Computed properties of Ag4In3Sn3 (P3m1)

This crystal was built from Au4In3Sn3 (P3m1) by replacing Au by Ag.

Method
The geometry is from r2SCAN (VASP, 500 eV cutoff) under symmetry constraints. Values from PBEsol (Quantum ESPRESSO) and the machine-learned potential PET-OMat-S follow a separate relaxation.

Computing times, on virtual CPUs of a shared Intel Xeon server
Method | k-points | One run
r2SCAN (VASP) | 8×8×3 | not given
r2SCAN (GPAW) | 8×8×3 | 13 min on 8 CPUs
PBEsol (Quantum ESPRESSO) | 8×8×3 | not given
MS2 (VASP) | 8×8×3 | not given
HSE06 (VASP) | 8×8×4 | not given
PET-OMat-S | n/a | under 1 s on 1 CPU
One run is the wall time to compute the 10-atom cell from scratch, at fixed geometry with those k-points, plus any analysis of its bands, orbitals and charges, which differs between methods. HSE06 (VASP) takes its exact exchange from every second k-point along each axis.

The density of states is a broadened average over interpolated bands, and can be 20% or more from the value at the Fermi level itself.

Structure
The crystal is trigonal (P3m1). Its primitive cell in JSON:
{"lattice_angstrom": [[4.5129, 0.0, 0.0], [-2.2565, 3.9083, 0.0], [0.0, 0.0, 13.5499]], "species": ["In", "In", "In", "Sn", "Sn", "Sn", "Ag", "Ag", "Ag", "Ag"], "fractional": [[0.0, 0.0, 0.4256], [0.0, 0.0, 0.7897], [0.3333, 0.6667, 0.9231], [0.3333, 0.6667, 0.2925], [0.6667, 0.3333, 0.0982], [0.6667, 0.3333, 0.6114], [0.0, 0.0, 0.0034], [0.0, 0.0, 0.2096], [0.3333, 0.6667, 0.5059], [0.3333, 0.6667, 0.7103]]}

Properties
Formation energy (eV/atom): r2SCAN gives 0.038, PBEsol gives −0.015, PET-OMat-S gives 0.011
Volume per atom (Å³): r2SCAN gives 23.90, PBEsol gives 22.99, PET-OMat-S gives 24.87
Bulk modulus (GPa): PET-OMat-S gives 50
Density of states at E_F (states/eV per atom): r2SCAN gives 0.32, PBEsol gives 0.33

It has no band gap in r2SCAN. It has none in HSE06 either.

Stability
At 0 K, PET-OMat-S finds no imaginary vibration in a supercell of 40 atoms. In r2SCAN it is unstable against its elements.